AsSc3SeTe5 (Cm)

This crystal was built from BiSb3SeTe5 (Cm; itself made from Sb2Te3 by substitution) by replacing Bi by As, then replacing Sb by Sc.

Method
PBE+D3(BJ): plane-wave DFT (GPAW), gave the structure

Computing times, on virtual CPUs of a shared server
Method | k-points | One run
PBE+D3(BJ) (GPAW) | 8×8×3 | 3.2 min on 8 CPUs
One run is the wall time to compute the 10-atom cell from scratch, at fixed geometry with those k-points, plus any analysis of its bands, orbitals and charges, which differs between methods.

An atom moved by 0.9 Å as the cell relaxed, so its bonds may not be those that it was built with. The density of states is a broadened average over interpolated bands, and can be 20% or more from the value at the Fermi level itself. The orbitals' densities at the program's own Fermi level add up to more than the PBE+D3(BJ) density of states. Two such values in three are over 10% too low, and some by half.

Structure
Monoclinic, Cm (No. 8), with a = 14.355 Å, b = 3.797 Å, c = 8.922 Å, β = 90.9°
Se 2a (0.4364, 0, 0.657)
Sc 2a (0.9918, 0, 0.109), 2a (0.8069, 0, 0.774), 2a (0.1989, 0, 0.266)
Te 2a (0.1810, 0, 0.625), 2a (0.8263, 0, 0.403), 2a (0.5477, 0, 0.339), 2a (0.3458, 0, 0.030), 2a (0.6435, 0, 0.996)
As 2a (0.0217, 0, 0.801)

Properties
Property | PBE+D3(BJ)
Formation energy (eV/atom) | −0.883
Volume per atom (Å³) | 24.31
Density of states at E_F (states/eV per atom) | 0.23

It has no band gap in PBE+D3(BJ), and the states at the Fermi level are mainly Sc d and Te p.